Relaxed structures from a DFT study of interstitial Ru in TeO2 (P41212)

They can include metastable forms and reference structures, such as a clean host or a free molecule. Learned potentials proposed many of the starting structures, and made any amorphous part.

A periodic cell (O32RuTe16, charge -1, net moment 1 μB), relaxed in DD-RSH-CAM:
49
Lattice="-9.6885 0 0 0 -9.6885 0 -4.8443 -4.8443 7.7035" pbc="T T T"
Te -9.504 -4.603 0.03
O -2.522 -5.726 0.623
Ru -5.837 -6.688 0.737
O -8.056 -1.081 0.65
O -3.402 -0.941 0.736
O -7.766 -6.043 0.803
O -4.192 -7.929 0.94
O -9.234 -8.368 0.983
O -8.938 -3.535 1.469
Te -2.236 -6.963 1.939
Te -7.819 -7.551 1.979
O -4.573 -3.886 1.981
Te -7.498 -2.233 1.985
Te -2.6 -2.061 2.046
O -10.971 -10.489 2.314
O -6.12 -10.214 2.489
O -5.917 -6.058 2.616
O -10.406 -5.967 2.653
O -3.381 -6.314 3.254
O -8.51 -11.357 3.442
O -3.721 -11.232 3.432
Te -4.809 -4.911 3.543
Te -5.095 -9.71 3.913
Te -9.832 -9.776 3.992
O -11.687 -3.59 4.074
O -6.68 -3.582 4.108
Te -9.618 -5.085 4.178
O -8.255 -6.349 4.285
O -6.586 -8.451 4.407
O -11.327 -8.351 4.42
O -10.893 -10.919 4.94
O -5.674 -10.889 5.237
O -5.65 -6.061 5.355
Te -12.191 -12.276 5.515
O -10.621 -5.905 5.5
Te -7.115 -12.282 5.582
O -8.869 -9.533 5.619
Te -7.028 -7.218 5.726
Te -11.938 -7.445 5.902
O -13.15 -4.386 6.214
O -8.511 -4.355 6.196
O -13.09 -9.112 6.408
O -10.819 -12.68 6.747
O -5.97 -13.043 6.802
O -5.805 -8.088 7.12
O -10.763 -7.988 7.232
Te -4.757 -4.859 7.414
Te -9.224 -9.364 7.647
Te -9.604 -14.299 7.675

A periodic cell (O32RuTe16, charge -3, net moment 1 μB), relaxed in DD-RSH-CAM:
49
Lattice="-9.6885 0 0 0 -9.6885 0 -4.8443 -4.8443 7.7035" pbc="T T T"
Te -4.481 -9.617 0.015
Te -9.506 -4.706 0.125
O -7.655 -1.373 0.34
O -2.813 -1.308 0.364
O -3.227 -6.241 0.529
O -8.493 -6.204 0.998
O -3.965 -3.731 1.221
O -3.896 -8.689 1.54
O -8.937 -3.61 1.497
Te -2.509 -2.334 1.852
Te -7.384 -2.213 1.924
Te -2.597 -7.159 2.027
O -9.406 -8.545 2.064
O -6.28 -10.235 2.497
Te -7.768 -7.287 2.472
O -11.144 -5.368 2.514
O -6.433 -5.762 2.643
O -11.215 -10.393 2.675
O -4.045 -1.836 2.771
O -8.658 -11.288 3.119
O -3.787 -6.654 3.32
Te -9.841 -9.656 3.672
O -8.936 -6.401 3.711
Te -4.942 -9.982 3.767
Te -5.155 -4.98 3.846
Te -10.103 -4.809 3.941
O -11.56 -3.317 4.14
O -11.403 -8.332 4.295
O -6.681 -3.762 4.387
O -6.233 -8.627 4.583
O -5.547 -11.156 5.061
O -5.59 -6.135 5.24
Te -12.185 -11.652 5.316
O -10.482 -10.772 5.265
O -10.878 -5.751 5.363
O -4.084 -4.104 5.463
Te -7.083 -12.334 5.814
Te -6.92 -7.468 5.846
Te -11.917 -7.419 5.838
O -8.097 -9.241 6.348
O -8.047 -4.295 6.436
O -12.998 -9.227 6.608
O -10.51 -7.983 6.884
O -10.308 -13.016 7.082
O -5.868 -12.628 7.193
O -5.74 -7.874 7.197
Te -13.953 -13.885 7.363
Te -9.395 -9.65 7.568
Ru -12.051 -12.37 7.667

A periodic cell (O32RuTe16, charge -4), relaxed in DD-RSH-CAM:
49
Lattice="-9.6885 0 0 0 -9.6885 0 -4.8443 -4.8443 7.7035" pbc="T T T"
Te -4.679 -0.05 0.038
O -6.368 -3.437 0.149
Te -4.883 -4.548 0.405
O -7.804 -1.097 0.659
O -3.564 -1.427 0.765
O -9.39 -3.194 1.023
O -8.807 -8.05 1.245
Ru -5.355 -6.728 1.444
Te -7.815 -6.441 1.495
O -4.555 -8.813 1.629
Te -2.693 -7.041 1.693
Te -7.631 -2.407 1.93
O -4.255 -3.751 2.029
O -10.95 -5.715 2.119
Te -2.653 -2.391 2.154
O -6.058 -10.932 2.515
O -11.215 -10.499 2.606
O -8.709 -11.383 3.295
O -8.379 -6.773 3.419
O -5.643 -6.119 3.389
Te -9.957 -4.921 3.509
O -3.673 -11.545 3.609
Te -5.093 -9.982 3.762
Te -9.928 -9.751 3.808
O -11.246 -3.648 3.798
O -6.658 -8.73 3.915
O -3.193 -6.459 4.085
Te -4.723 -4.849 4.321
O -11.477 -8.565 4.415
O -6.416 -3.877 4.474
Te -7.444 -7.435 5.002
O -10.391 -5.898 5.01
O -5.723 -10.829 5.3
O -10.291 -10.735 5.33
O -8.875 -8.464 5.43
Te -12.051 -7.234 5.543
Te -7.039 -12.345 5.894
O -3.958 -8.439 5.943
Te -11.709 -12.137 5.965
O -4.967 -5.687 6
O -12.721 -13.804 6.633
O -5.508 -12.866 6.806
O -8.037 -4.287 6.808
O -6.527 -8.282 6.856
O -12.601 -11.003 7.098
O -10.339 -12.563 7.204
Te -5.01 -9.174 7.31
O -7.329 -11.28 7.592
Te -14.186 -14.307 7.686

A periodic cell (O32RuTe16, charge +2), relaxed in HSE06:
49
Lattice="-9.6885 0 0 0 -9.6885 0 -4.8443 -4.8443 7.7035" pbc="T T T"
O -3.027 -1.309 0.406
O -8.1 -6.112 0.513
O -7.976 -1.209 0.511
O -3.366 -6.281 0.724
O -3.954 -8.731 1.291
O -8.992 -3.621 1.442
O -4.136 -3.561 1.435
O -8.964 -8.531 1.486
Ru -5.097 -7.103 1.498
Te -7.609 -7.171 1.955
Te -7.433 -2.276 1.954
Te -2.563 -2.301 1.97
Te -2.328 -7.132 2.12
O -6.102 -5.363 2.378
O -10.98 -10.369 2.451
O -6.173 -10.387 2.455
O -11.136 -5.447 2.607
O -3.895 -6.806 3.17
O -3.715 -11.438 3.317
O -8.584 -11.445 3.363
O -8.654 -6.588 3.358
Te -9.797 -9.871 3.81
Te -5.021 -9.849 3.826
Te -5.031 -4.834 3.842
Te -9.858 -4.879 3.933
O -11.427 -8.309 4.268
O -6.514 -3.578 4.309
O -6.556 -8.512 4.362
O -11.313 -3.532 4.464
O -5.533 -5.976 5.228
O -5.535 -10.922 5.285
O -10.378 -10.784 5.33
O -10.397 -5.975 5.323
Te -7.05 -12.245 5.826
Te -11.993 -7.361 5.777
Te -7.041 -7.388 5.77
Te -11.872 -12.162 5.916
O -8.326 -4.279 6.165
O -13.101 -9.022 6.336
O -8.184 -9.009 6.428
O -13.118 -4.123 6.38
O -10.737 -7.836 7.11
O -5.785 -7.815 7.105
O -5.92 -12.794 7.194
O -10.672 -12.699 7.279
Te -9.547 -9.389 7.647
Te -9.381 -4.951 7.563
Te -14.314 -14.427 7.66
Te -14.378 -9.453 7.653
